Relaxed structures: AlB3N4

In AlB3N4, every N atom was replaced by P, As or Sb. Each began in the structure of AlB3N4, and the atoms and the lattice relaxed within its symmetry.

AlB3P4 (Imm2), unstable to distortion according to a learned potential, relaxed in r2SCAN+D3(BJ):
{"group": "Imm2", "cell": {"a": 3.343, "b": 14.419, "c": 5.969}, "sites": [["Al", "2a", 0, 0, 0.9863], ["B", "2b", 0, 0.5, 0.9986], ["B", "4d", 0, 0.2499, 0.0052], ["P", "2a", 0, 0, 0.6284], ["P", "2b", 0, 0.5, 0.701], ["P", "4d", 0, 0.2505, 0.3377]]}

AlB3As4 (Imm2), unstable to distortion according to a learned potential, relaxed in r2SCAN+D3(BJ):
{"group": "Imm2", "cell": {"a": 3.502, "b": 14.787, "c": 6.228}, "sites": [["Al", "2a", 0, 0, 0.9887], ["As", "2a", 0, 0, 0.6321], ["As", "2b", 0, 0.5, 0.6985], ["As", "4d", 0, 0.2506, 0.3368], ["B", "2b", 0, 0.5, 0.9983], ["B", "4d", 0, 0.2497, 0.0044]]}
